Crystal record: TaAu5 (Amm2)

The starting structure is a calculated one from the Alexandria database (agm003196118).

We optimised the atoms and lattice with plane-wave PBEsol, keeping the symmetry. We then ran the hybrid HSE06 on the result. For comparison we relaxed it with the machine-learned potential PET-OMAD-S and r2SCAN.

Computing times, on virtual CPUs of a shared AMD EPYC server
Method | k-points | One run
PBEsol | 13×8×13 | 2.8 min on 1 CPU
r2SCAN | 13×8×13 | 2.2 min on 1 CPU
HSE06 | 12×8×12 | 85 s on 16 CPUs
HSEsol | 12×8×12 | 84 s on 16 CPUs
PET-OMAD-S | n/a | under 1 s on 1 CPU
One run is the wall time to compute the 6-atom cell from scratch, at fixed geometry with those k-points, plus any analysis of its bands, orbitals and charges, which differs between methods.

HSE06 tends to make a metal's bands too wide and its moments too large, so a GGA is often nearer to measurement. The density of states is a broadened average over interpolated bands, and can be 20% or more from the value at the Fermi level itself.

Property | Method and value
Formation energy (eV/atom) | PBEsol gives −0.006, PET-OMAD-S gives −0.024, r2SCAN gives 0.027
Volume per atom (Å³) | PBEsol gives 17.00, PET-OMAD-S gives 16.93, r2SCAN gives 17.45
Bulk modulus (GPa) | PBEsol gives 187, PET-OMAD-S gives 180, r2SCAN gives 168
Density of states at E_F (states/eV per atom) | PBEsol gives 0.44, HSE06 gives 0.36, r2SCAN gives 0.44
Shear modulus (GPa) | PBEsol gives 42, PET-OMAD-S gives 38, r2SCAN gives 35
Debye temperature from elasticity (K) | PBEsol gives 195, PET-OMAD-S gives 185, r2SCAN gives 178

It has no band gap in PBEsol, and the states at the Fermi level are mainly Ta d and Au d. It has none in HSE06 or HSEsol either.

At 0 K, PBEsol finds no imaginary vibration at the zone centre.

The crystal is orthorhombic (Amm2). Its primitive cell in JSON:
{"lattice_angstrom": [[0.0, -2.816, 0.0], [4.7815, 0.0, 0.0], [0.0, 1.408, 7.575]], "species": ["Ta", "Au", "Au", "Au", "Au", "Au"], "fractional": [[0.9997, 0.0, 0.9994], [0.6641, 0.0, 0.3283], [0.3366, 0.0, 0.6732], [0.8963, 0.5, 0.7926], [0.5603, 0.5, 0.1205], [0.2294, 0.5, 0.4589]]}